Crystal record: ZnPtSb (F-43m)

This crystal was built from CuPtSb (F-43m) by replacing Cu by Zn.

We optimised the atoms and lattice with plane-wave r2SCAN in our DFT code, keeping the symmetry. For comparison we relaxed it with the hybrid HSE06 (our DFT code).

Computing times, on virtual CPUs of a shared AMD EPYC server
Method | k-points | One run
r2SCAN (our DFT code) | 10×10×10 | 24 s on 1 CPU
mBEEF (VASP) | 10×10×10 | not given
rSCAN (GPAW) | 10×10×10 | not given
HSE06 (our DFT code) | 8×8×8 | 37 s on 2 CPUs
One run is the wall time to compute the 3-atom cell from scratch, at fixed geometry with those k-points, plus any analysis of its bands, orbitals and charges, which differs between methods.

The plasma energy is the unscreened one, from the bands' slopes on the Fermi surface, which was sampled on a fine grid of its own, and not on the k-mesh. It is not the plasmon's energy, which is shifted by transitions between bands. Among metals that have been measured, Drude fits to optical data mostly come within 10% of such values for simple and noble metals. They are up to about 40% lower for transition metals and their compounds, and lower still for strongly correlated ones. Spin-orbit coupling can matter with Pt: in tests on metals with 5d elements, it lowered the plasma energy by 5% typically and 17% at most. The resistivity is only the part that phonons cause in a perfect, ordered crystal, by the Boltzmann equation with harmonic phonons and no thermal expansion. In tests, half of 74 compounds measured 1.1 to 2 times r2SCAN's value, or 1.2 to 2.1 times PBEsol's, in part from their defects. A quarter measured more, carbides often several times as much, and a few about a third less than was computed. Spin-orbit coupling is left out, and can matter with Pt: in tests with Ta, W, Re, Ir and Pt, leaving it out put the resistivity 4 to 36% low. HSE06 tends to make a metal's bands too wide and its moments too large, so a GGA is often nearer to measurement.

data_ZnPtSb
_symmetry_space_group_name_H-M 'F-43m'
_symmetry_Int_Tables_number 216
_cell_length_a 6.193
_cell_length_b 6.193
_cell_length_c 6.193
_cell_angle_alpha 90
_cell_angle_beta 90
_cell_angle_gamma 90
loop_
_atom_site_label
_atom_site_fract_x
_atom_site_fract_y
_atom_site_fract_z
Zn1 0.25 0.25 0.25
Sb1 0.25 0.25 0.75
Pt1 0 0 0

At 0 K, r2SCAN finds no imaginary vibration in a supercell of 192 atoms.

Property | r2SCAN | HSE06
Formation energy (eV/atom) | −0.462 | −0.562
Volume per atom (Å³) | 19.79 | 19.78
Resistivity from phonons at 300 K (mean over directions), in μΩ cm | 12.5 | n/a
Drude plasma energy (mean over directions), in eV | 6.67 | n/a

It has no band gap in r2SCAN, and the states at the Fermi level are mainly Sb p and Pt d. It has none in HSE06 either. Local-orbital LDA in the program SIESTA disagrees on the formation energy, giving −0.316 eV/atom.